Crystal record: Ti2W2CN (Imm2)

Ti2W2CN was built from Ti2Mo2CN (Imm2; itself made from Ti2N by substitution) by replacing Mo by W.

How was it computed?
Structure relaxed by r2SCAN in the program VASP. Relaxed separately: PBE (VASP) and the machine-learned potential PET-OMAD-S.

Computing times, on virtual CPUs of a shared server
Method | k-points | One run
r2SCAN (VASP) | 13×13×13 | 2.6 min on 12 CPUs
PBE (VASP) | 13×13×13 | 3.8 min on 4 CPUs
revTPSS (VASP) | 13×13×13 | 6.3 min on 6 CPUs
PET-OMAD-S | n/a | 1.3 s on 1 CPU
One run is the wall time to compute the 6-atom cell from scratch, at fixed geometry with those k-points, plus any analysis of its bands, orbitals and charges, which differs between methods.

The density of states is a broadened average over interpolated bands, and can be 20% or more from the value at the Fermi level itself. The formation energy's elemental references include diamond-cubic C.

Where are the atoms?
data_Ti2W2CN
_symmetry_space_group_name_H-M 'Imm2'
_symmetry_Int_Tables_number 44
_cell_length_a 4.187
_cell_length_b 4.291
_cell_length_c 8.333
_cell_angle_alpha 90
_cell_angle_beta 90
_cell_angle_gamma 90
loop_
_atom_site_label
_atom_site_fract_x
_atom_site_fract_y
_atom_site_fract_z
C1 0 0 0.0041
N1 0 0.5 0.2452
Ti1 0 0.5 0.0015
Ti2 0 0 0.755
W1 0 0.5 0.4919
W2 0 0 0.2523

What is known of its stability?
At 0 K, PET-OMAD-S finds no imaginary vibration in a supercell of 48 atoms.

What does the calculation predict?
Method | Formation energy (eV/atom) | Volume per atom (Å³) | Bulk modulus (GPa) | Density of states within 0.4 eV of E_F (states/eV per atom)
r2SCAN | −0.613 | 12.48 | n/a | 0.65
PBE | −0.559 | 12.62 | n/a | 0.71
PET-OMAD-S | −0.680 | 12.18 | 220 | n/a

It has no band gap in r2SCAN, and the states at the Fermi level are mainly Ti d and W d.